Relaxed structures from a DFT study of H on Sb's site in GaSb (F-43m)

They can include metastable forms and reference structures, such as a clean host or a free molecule. Learned potentials proposed many of the starting structures, and made any amorphous part.

A periodic cell (Ga27HSb26, charge +2), relaxed in r2SCAN+rVV10:
54
Lattice="9.157 0 -9.157 0 9.157 -9.157 9.157 9.157 0" pbc="T T T"
Ga 12.115 12.181 -18.185
H 11.19 11.362 -17.232
Sb 13.732 13.74 -16.799
Sb 16.769 16.754 -16.726
Ga 12.266 15.303 -15.274
Sb 10.649 7.592 -13.693
Sb 7.622 10.644 -13.711
Sb 13.772 10.778 -13.706
Sb 10.771 13.758 -13.721
Sb 16.795 13.758 -13.716
Sb 13.747 16.815 -13.709
Ga 6.125 6.136 -12.2
Ga 9.18 9.173 -12.167
Ga 6.074 12.205 -12.161
Ga 12.203 12.206 -12.141
Sb 13.74 7.638 -10.677
Sb 7.635 7.657 -10.672
Sb 16.762 10.767 -10.715
Sb 7.646 13.721 -10.683
Sb 13.749 13.77 -10.68
Sb 10.729 16.757 -10.701
Sb 10.71 4.57 -10.65
Sb 4.525 10.703 -10.603
Sb 10.691 10.679 -10.645
Ga 9.187 6.137 -9.183
Ga 6.12 9.188 -9.154
Ga 12.203 9.131 -9.14
Ga 9.139 12.188 -9.144
Ga 15.202 12.193 -9.139
Ga 12.18 15.212 -9.127
Sb 7.619 4.591 -7.705
Sb 4.605 7.593 -7.677
Sb 10.681 7.628 -7.612
Sb 7.633 10.679 -7.605
Sb 13.707 10.672 -7.623
Sb 10.681 13.687 -7.621
Ga 6.118 6.081 -6.079
Ga 9.165 9.155 -6.097
Ga 15.235 9.175 -6.105
Ga 12.201 12.183 -6.079
Ga 6.139 12.26 -6.128
Ga 9.187 15.214 -6.11
Ga 8.952 3.304 -5.885
Ga 3.344 8.9 -5.812
Sb 4.585 4.55 -4.582
Sb 7.636 7.631 -4.58
Sb 10.675 10.673 -4.563
Ga 0.044 3.092 -3.062
Ga 9.145 6.088 -3.066
Ga 6.108 9.144 -3.056
Ga 3.074 0.036 -3.039
Ga 3.092 6.071 -3.028
Ga 8.867 8.893 -0.28
Ga 6.108 6.09 -0.024

A periodic cell (Ga27HSb26), relaxed in r2SCAN+rVV10:
54
Lattice="9.157 0 -9.157 0 9.157 -9.157 9.157 9.157 0" pbc="T T T"
Ga 9.323 9.201 -18.159
H 10.403 9.813 -17.079
Sb 16.822 16.795 -16.778
Sb 13.79 13.747 -16.706
Ga 11.828 9.531 -15.624
Ga 9.153 6.107 -15.214
Ga 15.26 12.137 -15.184
Ga 12.23 15.294 -15.24
Sb 10.694 7.745 -13.831
Sb 13.666 10.546 -13.808
Sb 7.632 10.662 -13.724
Sb 10.767 13.748 -13.678
Sb 16.797 13.707 -13.71
Sb 13.768 16.798 -13.708
Ga 12.194 6.186 -12.268
Ga 6.123 6.08 -12.192
Ga 9.18 9.143 -12.192
Ga 15.287 9.182 -12.187
Ga 12.291 12.138 -12.212
Sb 10.664 4.6 -10.695
Sb 7.634 7.63 -10.676
Sb 13.74 7.633 -10.684
Sb 4.59 10.662 -10.684
Sb 10.69 10.696 -10.674
Sb 7.642 13.746 -10.673
Sb 13.765 13.706 -10.674
Sb 10.697 16.789 -10.652
Sb 16.877 10.613 -10.597
Ga 3.108 6.108 -9.159
Ga 15.282 6.132 -9.154
Ga 12.219 9.161 -9.157
Ga 15.298 12.169 -9.162
Ga 9.173 6.129 -9.139
Ga 6.122 9.148 -9.129
Ga 9.18 12.227 -9.138
Sb 7.63 4.591 -7.645
Sb 10.7 7.644 -7.616
Sb 4.48 7.756 -7.616
Sb 7.646 10.698 -7.624
Sb 13.739 10.69 -7.626
Sb 10.691 13.774 -7.626
Ga 6.048 6.185 -6.121
Ga 15.266 9.147 -6.122
Ga 9.16 9.16 -6.096
Ga 12.201 12.22 -6.114
Ga 9.081 3.214 -5.945
Sb 4.561 4.611 -4.598
Sb 7.634 7.631 -4.575
Sb 10.69 10.688 -4.577
Ga 6.098 3.115 -3.061
Ga 12.195 9.143 -3.051
Ga 9.162 6.13 -3.033
Ga 9.151 12.169 -3.022
Ga 3.216 3.231 -0.098

A periodic cell (Ga27HSb26, charge -2), relaxed in r2SCAN+rVV10:
54
Lattice="9.157 0 -9.157 0 9.157 -9.157 9.157 9.157 0" pbc="T T T"
Ga 15.277 15.289 -18.23
Ga 9.629 9.62 -18.049
Ga 11.309 11.824 -17.775
Sb 13.514 13.626 -16.975
Sb 16.923 16.949 -16.876
H 11.05 9.608 -16.362
Ga 9.519 12.22 -15.599
Ga 15.134 12.266 -15.37
Ga 18.267 15.304 -15.298
Sb 7.781 10.759 -13.883
Sb 13.643 10.675 -13.839
Sb 16.723 13.729 -13.825
Sb 10.658 13.808 -13.777
Sb 13.761 16.843 -13.803
Sb 10.706 7.533 -13.69
Ga 9.164 9.165 -12.28
Ga 12.174 12.237 -12.281
Ga 15.24 15.27 -12.276
Ga 3.087 9.174 -12.21
Ga 15.225 9.25 -12.246
Ga 6.103 12.192 -12.162
Ga 18.239 12.249 -12.232
Ga 12.229 6.036 -12.118
Sb 7.577 7.691 -10.759
Sb 13.769 7.64 -10.688
Sb 16.846 10.623 -10.671
Sb 10.68 10.692 -10.719
Sb 13.73 13.728 -10.737
Sb 7.629 13.77 -10.676
Sb 10.645 4.503 -10.611
Sb 10.679 16.886 -10.645
Sb 4.379 10.75 -10.518
Ga 9.101 6.155 -9.241
Ga 6.038 9.178 -9.193
Ga 12.206 9.163 -9.179
Ga 9.152 12.209 -9.17
Ga 15.293 12.203 -9.233
Ga 12.211 15.276 -9.218
Sb 7.66 4.571 -7.674
Sb 10.657 7.641 -7.661
Sb 7.589 10.697 -7.654
Sb 13.743 10.709 -7.664
Sb 10.677 13.76 -7.655
Sb 4.602 7.581 -7.631
Ga 12.256 6.112 -6.156
Ga 2.97 9.088 -6.16
Ga 6.18 0.044 -6.149
Ga 6.144 6.084 -6.088
Ga 9.147 9.187 -6.127
Ga 12.194 12.216 -6.126
Sb 4.59 4.549 -4.568
Sb 7.616 7.667 -4.575
Sb 10.667 10.706 -4.578
Ga 9.173 6.183 -3.017

A periodic cell (Ga27HSb26, charge -4), relaxed in r2SCAN+rVV10:
54
Lattice="9.157 0 -9.157 0 9.157 -9.157 9.157 9.157 0" pbc="T T T"
Ga 15.281 15.304 -18.212
Ga 11.777 11.617 -17.898
Ga 9.82 9.599 -17.816
Sb 13.637 13.591 -16.962
Sb 16.937 16.905 -16.86
H 9.659 10.981 -16.108
Ga 11.762 9.563 -15.901
Ga 15.165 12.185 -15.291
Ga 12.241 15.14 -15.347
Ga 15.309 18.241 -15.28
Ga 9.13 6.136 -15.233
Sb 10.753 7.744 -13.877
Sb 13.615 10.495 -13.942
Sb 16.817 13.623 -13.768
Sb 10.669 13.671 -13.78
Sb 13.748 16.691 -13.792
Sb 7.511 10.68 -13.625
Ga 9.172 9.095 -12.266
Ga 12.259 12.103 -12.327
Ga 15.296 15.165 -12.253
Ga 12.116 6.162 -12.209
Ga 3.137 9.083 -12.205
Ga 15.288 9.318 -12.205
Ga 9.234 15.292 -12.206
Ga 9.186 3.038 -12.106
Sb 7.677 7.544 -10.717
Sb 13.791 7.638 -10.722
Sb 10.686 10.663 -10.716
Sb 13.764 13.62 -10.731
Sb 7.645 13.791 -10.666
Sb 10.837 4.463 -10.579
Sb 4.505 10.693 -10.587
Sb 10.704 16.847 -10.631
Sb 17.003 10.518 -10.535
Ga 9.225 6.013 -9.187
Ga 6.127 9.09 -9.228
Ga 12.244 9.133 -9.184
Ga 15.365 12.126 -9.21
Ga 9.175 12.213 -9.162
Ga 12.287 15.244 -9.232
Sb 4.536 7.697 -7.657
Sb 7.619 10.668 -7.659
Sb 7.619 4.579 -7.626
Sb 10.696 7.612 -7.639
Sb 13.768 10.673 -7.631
Sb 10.705 13.773 -7.642
Ga 3.072 3.065 -6.101
Ga 6.089 6.174 -6.14
Ga 9.18 9.173 -6.099
Ga 9.025 2.985 -6.043
Sb 4.569 4.641 -4.562
Sb 7.639 7.66 -4.558
Sb 10.73 10.675 -4.542
Ga 6.018 3.082 -2.944

A periodic cell (Ga27HSb26, charge -3, atomic moments summing to 0.6 μB), relaxed in r2SCAN+rVV10:
54
Lattice="9.157 0 -9.157 0 9.157 -9.157 9.157 9.157 0" pbc="T T T"
Ga 15.291 15.313 -18.229
Ga 11.946 11.635 -17.997
Ga 9.83 9.627 -17.804
Sb 13.664 13.575 -16.911
Sb 16.934 16.913 -16.836
H 9.633 11.154 -16.289
Ga 11.797 9.586 -15.886
Ga 15.188 12.154 -15.258
Ga 12.237 15.14 -15.331
Ga 15.296 18.274 -15.279
Ga 9.135 6.137 -15.227
Sb 10.744 7.74 -13.853
Sb 13.619 10.48 -13.908
Sb 16.822 13.621 -13.754
Sb 10.668 13.668 -13.774
Sb 13.767 16.685 -13.801
Sb 7.538 10.693 -13.654
Ga 9.175 9.127 -12.252
Ga 12.254 12.102 -12.318
Ga 12.134 6.147 -12.189
Ga 15.299 9.302 -12.188
Ga 15.294 15.163 -12.247
Ga 9.232 15.284 -12.204
Ga 12.266 18.204 -12.231
Ga 9.168 3.001 -12.111
Sb 7.693 7.535 -10.731
Sb 13.775 7.635 -10.702
Sb 4.563 10.612 -10.651
Sb 10.685 10.675 -10.697
Sb 13.756 13.622 -10.733
Sb 7.648 13.78 -10.658
Sb 10.801 4.411 -10.56
Sb 10.688 16.837 -10.627
Sb 16.987 10.509 -10.503
Ga 9.207 6.002 -9.174
Ga 6.155 9.06 -9.209
Ga 12.23 9.134 -9.171
Ga 15.345 12.133 -9.202
Ga 12.277 15.24 -9.237
Ga 9.171 12.212 -9.142
Sb 4.51 7.702 -7.662
Sb 7.554 4.621 -7.622
Sb 10.696 7.59 -7.64
Sb 7.625 10.652 -7.648
Sb 13.748 10.68 -7.63
Sb 10.701 13.775 -7.636
Ga 3.049 3.057 -6.098
Ga 9.017 3.051 -6.087
Ga 6.052 6.207 -6.119
Ga 9.176 9.143 -6.102
Sb 4.549 4.628 -4.565
Sb 7.635 7.649 -4.544
Sb 10.715 10.652 -4.548
Ga 6.039 3.107 -2.97

A periodic cell (Ga27HSb26, charge -1, atomic moments summing to 0.5 μB), relaxed in r2SCAN+rVV10:
54
Lattice="9.157 0 -9.157 0 9.157 -9.157 9.157 9.157 0" pbc="T T T"
Ga 12.085 12.153 -18.11
H 10.339 9.704 -17.153
Sb 16.79 16.768 -16.789
Sb 13.747 13.719 -16.745
Ga 11.769 9.639 -15.656
Ga 9.423 12.107 -15.395
Ga 6.133 9.158 -15.256
Ga 9.159 6.119 -15.216
Ga 15.253 12.172 -15.196
Ga 12.248 15.278 -15.222
Sb 10.696 7.76 -13.83
Sb 13.664 10.576 -13.808
Sb 7.699 10.708 -13.791
Sb 10.726 13.72 -13.723
Sb 16.806 13.71 -13.705
Sb 13.77 16.809 -13.703
Ga 12.186 6.188 -12.258
Ga 9.187 3.056 -12.157
Ga 6.123 6.087 -12.191
Ga 3.056 9.152 -12.185
Ga 9.154 9.158 -12.213
Ga 15.288 9.216 -12.19
Ga 12.282 12.18 -12.219
Sb 7.631 7.639 -10.676
Sb 13.747 7.644 -10.69
Sb 10.695 10.693 -10.685
Sb 7.633 13.728 -10.679
Sb 13.772 13.711 -10.66
Sb 10.685 16.757 -10.687
Sb 10.72 4.587 -10.642
Sb 4.526 10.704 -10.622
Sb 16.873 10.653 -10.601
Ga 3.105 6.122 -9.151
Ga 9.155 6.11 -9.15
Ga 15.252 6.103 -9.163
Ga 6.168 3.058 -9.125
Ga 0.113 9.154 -9.058
Ga 6.096 9.161 -9.15
Ga 12.219 9.164 -9.149
Ga 9.18 12.215 -9.14
Sb 7.697 4.564 -7.579
Sb 10.704 7.628 -7.617
Sb 4.471 7.775 -7.607
Sb 7.638 10.692 -7.623
Sb 13.753 10.69 -7.624
Sb 10.692 13.767 -7.624
Ga 6.058 6.183 -6.133
Ga 9.17 9.159 -6.1
Ga 12.207 12.213 -6.109
Sb 4.563 4.614 -4.595
Sb 7.628 7.639 -4.572
Sb 10.693 10.688 -4.565
Ga 6.092 3.09 -3.07
Ga 9.151 6.099 -3.065

A periodic cell (Ga27HSb26, charge +2), relaxed in r2SCAN+rVV10:
54
Lattice="9.157 0 -9.157 0 9.157 -9.157 9.157 9.157 0" pbc="T T T"
Sb 13.779 13.767 -16.696
Sb 16.792 16.774 -16.707
H 10.174 11.255 -16.243
Ga 9.267 12.142 -15.341
Ga 6.109 9.196 -15.223
Ga 12.202 15.292 -15.21
Sb 7.682 10.709 -13.755
Sb 10.678 13.713 -13.756
Sb 10.653 7.626 -13.7
Sb 13.788 10.782 -13.69
Sb 16.81 13.781 -13.71
Sb 13.754 16.808 -13.715
Ga 6.118 6.139 -12.183
Ga 9.157 9.202 -12.179
Ga 6.137 12.225 -12.214
Ga 12.198 12.26 -12.174
Sb 10.639 4.613 -10.684
Sb 13.757 7.649 -10.66
Sb 7.651 7.654 -10.671
Sb 4.602 10.638 -10.684
Sb 10.719 10.687 -10.674
Sb 16.78 10.784 -10.693
Sb 7.645 13.727 -10.657
Sb 13.758 13.763 -10.67
Sb 10.729 16.741 -10.712
Ga 9.184 12.194 -9.163
Ga 6.126 15.268 -9.154
Ga 6.102 3.102 -9.108
Ga 9.143 6.139 -9.114
Ga 6.16 9.179 -9.129
Ga 12.231 9.17 -9.138
Ga 12.202 15.225 -9.13
Sb 4.626 7.597 -7.67
Sb 7.678 4.565 -7.594
Sb 10.717 7.634 -7.628
Sb 7.683 10.683 -7.616
Sb 13.76 10.688 -7.626
Sb 10.706 13.695 -7.623
Ga 3.092 3.04 -6.093
Ga 0.059 6.066 -6.112
Ga 6.142 6.087 -6.064
Ga 9.19 9.136 -6.105
Ga 6.196 12.213 -6.098
Ga 3.362 8.914 -5.814
Sb 4.584 4.578 -4.563
Sb 7.651 7.648 -4.568
Sb 10.698 10.683 -4.598
Ga 0.043 3.057 -3.095
Ga 9.141 6.067 -3.073
Ga 12.201 9.17 -3.073
Ga 3.092 6.117 -3.029
Ga 6.129 9.159 -3.034
Ga 8.887 8.899 -0.277
Ga 3.304 3.317 -0.206

A periodic cell (Ga27HSb26), relaxed in r2SCAN+rVV10:
54
Lattice="9.157 0 -9.157 0 9.157 -9.157 9.157 9.157 0" pbc="T T T"
Ga 9.406 9.294 -18.082
H 10.553 9.82 -16.942
Sb 16.85 16.839 -16.786
Sb 13.811 13.777 -16.724
Ga 11.9 9.481 -15.586
Ga 9.153 6.125 -15.223
Ga 15.264 12.168 -15.187
Ga 12.242 15.306 -15.246
Sb 10.703 7.746 -13.827
Sb 13.681 10.563 -13.807
Sb 7.629 10.697 -13.718
Sb 16.806 13.726 -13.709
Sb 10.769 13.768 -13.676
Sb 13.777 16.81 -13.709
Ga 12.201 6.205 -12.262
Ga 9.145 3.023 -12.168
Ga 6.132 6.095 -12.189
Ga 3.052 9.153 -12.199
Ga 9.189 9.168 -12.204
Ga 15.301 9.195 -12.185
Ga 12.295 12.154 -12.217
Ga 9.191 15.322 -12.169
Sb 10.675 4.611 -10.701
Sb 7.652 7.648 -10.68
Sb 13.742 7.66 -10.684
Sb 4.596 10.679 -10.672
Sb 10.699 10.713 -10.678
Sb 13.772 13.718 -10.673
Sb 7.664 13.765 -10.669
Sb 16.898 10.604 -10.58
Sb 10.709 16.834 -10.616
Ga 6.155 3.017 -9.173
Ga 3.116 6.124 -9.159
Ga 15.307 6.172 -9.17
Ga 12.227 9.182 -9.15
Ga 9.184 6.136 -9.142
Ga 6.135 9.16 -9.127
Ga 9.189 12.239 -9.133
Sb 7.623 4.612 -7.646
Sb 4.515 7.746 -7.606
Sb 10.706 7.656 -7.616
Sb 7.651 10.713 -7.614
Sb 13.754 10.71 -7.621
Sb 10.703 13.792 -7.622
Ga 6.122 0.005 -6.119
Ga 3.056 3.08 -6.107
Ga 6.075 6.195 -6.094
Ga 9.181 9.184 -6.087
Ga 9.06 3.259 -5.935
Sb 4.566 4.627 -4.589
Sb 7.66 7.654 -4.565
Sb 10.706 10.712 -4.559
Ga 6.098 3.137 -3.041
Ga 3.214 3.245 -0.089

A periodic cell (Ga27HSb26, charge -1, atomic moments summing to 0.5 μB), relaxed in r2SCAN+rVV10:
54
Lattice="9.157 0 -9.157 0 9.157 -9.157 9.157 9.157 0" pbc="T T T"
H 10.354 9.783 -17.257
Sb 16.819 16.818 -16.781
Sb 13.779 13.782 -16.716
Ga 11.695 9.697 -15.598
Ga 9.624 11.906 -15.433
Ga 9.169 6.14 -15.218
Ga 6.152 9.196 -15.24
Ga 15.257 12.176 -15.191
Ga 12.215 15.305 -15.202
Sb 10.681 7.787 -13.813
Sb 13.649 10.615 -13.798
Sb 7.727 10.737 -13.775
Sb 10.699 13.722 -13.738
Sb 16.796 13.749 -13.712
Sb 13.78 16.828 -13.711
Ga 12.216 6.236 -12.281
Ga 9.173 3.057 -12.193
Ga 6.122 6.118 -12.173
Ga 9.138 9.167 -12.179
Ga 15.283 9.242 -12.209
Ga 12.285 12.241 -12.21
Sb 10.673 4.663 -10.715
Sb 13.758 7.682 -10.686
Sb 4.58 10.689 -10.689
Sb 10.701 10.725 -10.69
Sb 7.64 13.762 -10.68
Sb 10.687 16.768 -10.707
Sb 7.627 7.649 -10.632
Sb 16.863 10.681 -10.621
Sb 13.789 13.739 -10.634
Ga 15.284 6.157 -9.161
Ga 12.234 9.214 -9.152
Ga 6.211 3.107 -9.104
Ga 9.149 6.119 -9.1
Ga 3.12 6.167 -9.147
Ga 0.116 9.177 -9.102
Ga 6.095 9.18 -9.112
Ga 9.193 12.249 -9.147
Sb 10.72 7.665 -7.627
Sb 4.448 7.826 -7.576
Sb 7.649 10.728 -7.626
Sb 13.782 10.723 -7.624
Sb 10.704 13.802 -7.63
Sb 7.794 4.506 -7.513
Ga 6.09 6.181 -6.18
Ga 3.071 3.091 -6.121
Ga 9.167 9.175 -6.109
Sb 4.583 4.65 -4.609
Sb 7.62 7.663 -4.589
Sb 10.698 10.717 -4.593
Ga 6.128 3.12 -3.099
Ga 9.15 6.119 -3.088
Ga 12.193 9.165 -3.06
Ga 3.182 3.259 -0.101

A periodic cell (Ga27HSb26, charge -2), relaxed in r2SCAN+rVV10:
54
Lattice="9.157 0 -9.157 0 9.157 -9.157 9.157 9.157 0" pbc="T T T"
Ga 10.294 11.11 -17.115
Sb 13.755 13.872 -16.762
Sb 16.727 16.874 -16.756
H 11.236 10.128 -15.94
Ga 9.135 6.161 -15.275
Ga 15.254 12.26 -15.28
Ga 12.128 15.245 -15.16
Ga 12.279 9.11 -15.135
Ga 6.097 9.236 -15.124
Sb 10.451 13.554 -14.012
Sb 7.785 10.831 -13.866
Sb 10.645 7.663 -13.686
Sb 13.714 10.78 -13.714
Sb 16.759 13.803 -13.726
Sb 13.653 16.838 -13.695
Ga 15.254 9.204 -12.255
Ga 12.081 12.361 -12.3
Ga 9.252 15.202 -12.298
Ga 9.138 3.101 -12.201
Ga 6.036 6.145 -12.177
Ga 9.029 9.209 -12.204
Ga 6.138 12.123 -12.211
Sb 10.68 4.689 -10.73
Sb 13.735 7.694 -10.699
Sb 10.666 10.718 -10.728
Sb 16.719 10.744 -10.708
Sb 13.668 13.742 -10.678
Sb 7.628 13.771 -10.733
Sb 7.58 7.648 -10.629
Sb 4.467 10.763 -10.577
Sb 10.573 16.846 -10.64
Ga 3.006 6.163 -9.169
Ga 15.302 6.17 -9.179
Ga 9.141 12.237 -9.185
Ga 9.078 0.137 -9.076
Ga 6.146 3.2 -9.108
Ga 9.077 6.07 -9.11
Ga 6.032 9.181 -9.123
Ga 12.188 9.219 -9.147
Ga 12.116 3.25 -9.035
Sb 4.602 7.572 -7.576
Sb 10.677 7.633 -7.643
Sb 7.618 10.71 -7.638
Sb 13.765 10.722 -7.631
Sb 10.66 13.765 -7.632
Sb 7.959 4.294 -7.485
Ga 6.263 5.963 -6.156
Ga 3.051 3.07 -6.113
Ga 9.149 9.16 -6.113
Sb 4.634 4.559 -4.586
Sb 7.638 7.616 -4.583
Sb 10.659 10.716 -4.577
Ga 3.102 6.138 -3.1
Ga 2.991 0.038 -2.977

A periodic cell (Ga27HSb26, charge -3, atomic moments summing to 0.6 μB), relaxed in r2SCAN+rVV10:
54
Lattice="9.157 0 -9.157 0 9.157 -9.157 9.157 9.157 0" pbc="T T T"
Ga 15.27 15.333 -18.236
Ga 9.841 9.649 -17.841
Sb 13.635 13.593 -16.923
Sb 16.932 16.931 -16.857
H 9.871 11.253 -16.12
Ga 11.781 9.604 -15.913
Ga 6.157 9.148 -15.295
Ga 15.179 12.18 -15.282
Ga 12.236 15.179 -15.33
Ga 9.133 6.157 -15.246
Sb 10.743 7.761 -13.875
Sb 13.595 10.515 -13.935
Sb 16.815 13.642 -13.776
Sb 13.781 16.72 -13.814
Sb 7.557 10.727 -13.671
Sb 10.678 13.759 -13.72
Ga 9.184 9.153 -12.269
Ga 12.262 12.144 -12.32
Ga 15.303 15.192 -12.262
Ga 12.138 6.176 -12.215
Ga 15.28 9.343 -12.215
Ga 12.278 18.239 -12.247
Ga 9.165 3.027 -12.133
Sb 7.702 7.564 -10.743
Sb 13.774 7.662 -10.72
Sb 4.578 10.642 -10.671
Sb 10.692 10.702 -10.712
Sb 13.779 13.649 -10.735
Sb 7.644 13.812 -10.66
Sb 10.8 4.446 -10.593
Sb 10.722 16.878 -10.617
Sb 16.988 10.524 -10.532
Ga 9.218 6.03 -9.186
Ga 3.143 6.105 -9.236
Ga 6.16 9.084 -9.22
Ga 12.233 9.159 -9.183
Ga 15.366 12.15 -9.211
Ga 9.175 12.237 -9.157
Ga 2.767 11.655 -8.887
Sb 4.537 7.718 -7.662
Sb 7.627 10.68 -7.661
Sb 7.594 4.623 -7.63
Sb 10.697 7.621 -7.648
Sb 13.759 10.703 -7.644
Sb 10.708 13.798 -7.65
Ga 3.059 3.08 -6.114
Ga 6.081 6.212 -6.135
Ga 9.177 9.174 -6.111
Ga 9.07 3.12 -6.041
Sb 4.56 4.653 -4.582
Sb 7.63 7.686 -4.554
Sb 10.721 10.681 -4.563
Ga 6.054 3.136 -2.99
Ga 9.219 6.202 -3.016

A periodic cell (Ga27HSb26, charge -3, atomic moments summing to 0.6 μB), relaxed in r2SCAN+rVV10:
54
Lattice="9.157 0 -9.157 0 9.157 -9.157 9.157 9.157 0" pbc="T T T"
Ga 15.314 15.341 -18.213
Ga 11.723 11.883 -17.987
Ga 9.713 9.881 -17.774
Sb 13.596 13.69 -16.944
Sb 16.923 17.002 -16.859
H 11.118 9.623 -16.377
Ga 9.515 11.881 -15.764
Ga 6.135 9.171 -15.263
Ga 15.169 12.278 -15.341
Ga 18.257 15.336 -15.292
Sb 10.535 13.692 -13.887
Sb 7.714 10.742 -13.829
Sb 13.678 10.705 -13.804
Sb 16.747 13.748 -13.789
Sb 13.696 16.798 -13.789
Sb 10.703 7.601 -13.707
Ga 12.14 12.28 -12.315
Ga 15.227 15.281 -12.254
Ga 9.104 3.108 -12.189
Ga 3.071 9.169 -12.187
Ga 9.14 9.176 -12.248
Ga 15.281 9.297 -12.198
Ga 6.153 12.219 -12.179
Ga 9.277 15.348 -12.17
Ga 12.235 6.109 -12.147
Sb 7.608 7.649 -10.719
Sb 13.786 7.681 -10.679
Sb 10.681 10.714 -10.716
Sb 7.653 13.826 -10.679
Sb 13.69 13.751 -10.734
Sb 10.708 4.553 -10.632
Sb 4.508 10.741 -10.611
Sb 16.89 10.662 -10.585
Sb 10.624 17.004 -10.559
Ga 6.131 3.111 -9.217
Ga 9.133 6.117 -9.191
Ga 6.083 9.175 -9.181
Ga 12.223 9.201 -9.167
Ga 9.154 12.242 -9.172
Ga 12.191 15.341 -9.223
Sb 10.673 7.661 -7.653
Sb 7.699 4.546 -7.614
Sb 4.627 7.598 -7.62
Sb 7.614 10.713 -7.641
Sb 13.755 10.74 -7.64
Sb 10.678 13.798 -7.649
Ga 3.049 3.101 -6.115
Ga 6.187 6.107 -6.088
Ga 12.187 6.056 -6.137
Ga 3.028 9.126 -6.146
Ga 9.164 9.2 -6.099
Sb 4.611 4.594 -4.56
Sb 10.686 10.737 -4.561
Sb 7.647 7.685 -4.536

A periodic cell (Ga27HSb26, charge -4), relaxed in r2SCAN+rVV10:
54
Lattice="9.157 0 -9.157 0 9.157 -9.157 9.157 9.157 0" pbc="T T T"
Ga 9.601 9.609 -17.662
H 11.777 11.042 -17.345
Sb 13.792 13.784 -16.778
Sb 16.855 16.898 -16.72
Ga 11.547 9.614 -15.768
Ga 9.533 11.625 -15.682
Ga 9.092 6.112 -15.154
Ga 6.078 9.121 -15.162
Ga 15.165 12.14 -15.197
Ga 12.149 15.177 -15.225
Sb 13.508 10.524 -13.896
Sb 10.514 13.604 -13.872
Sb 10.681 7.707 -13.754
Sb 7.696 10.716 -13.792
Sb 16.758 13.639 -13.673
Sb 13.677 16.722 -13.688
Ga 12.164 12.196 -12.323
Ga 12.134 6.136 -12.175
Ga 9.076 9.092 -12.195
Ga 15.229 9.329 -12.216
Ga 15.218 15.18 -12.157
Ga 9.274 15.318 -12.219
Ga 3.025 9.11 -12.128
Ga 18.262 12.117 -12.078
Sb 4.684 10.696 -10.766
Sb 13.735 7.674 -10.688
Sb 10.633 10.688 -10.706
Sb 13.677 13.637 -10.662
Sb 7.656 13.823 -10.684
Sb 10.696 4.511 -10.605
Sb 7.614 7.544 -10.622
Sb 16.886 10.517 -10.478
Sb 10.588 16.913 -10.53
Ga 3.071 6.155 -9.18
Ga 3.214 12.174 -9.162
Ga 6.174 3.046 -9.134
Ga 9.121 5.997 -9.058
Ga 15.324 6.225 -9.104
Ga 6.066 9.098 -9.132
Ga 12.188 9.184 -9.15
Ga 9.142 12.237 -9.141
Sb 10.671 7.62 -7.615
Sb 4.434 7.764 -7.562
Sb 7.6 10.685 -7.62
Sb 13.739 10.685 -7.591
Sb 10.659 13.794 -7.603
Sb 7.692 4.463 -7.466
Ga 6.075 6.17 -6.179
Ga 3.031 3.072 -6.082
Ga 9.125 9.142 -6.068
Sb 4.56 4.646 -4.574
Sb 7.58 7.649 -4.527
Sb 10.675 10.676 -4.534
Ga 6.184 3.107 -3.118
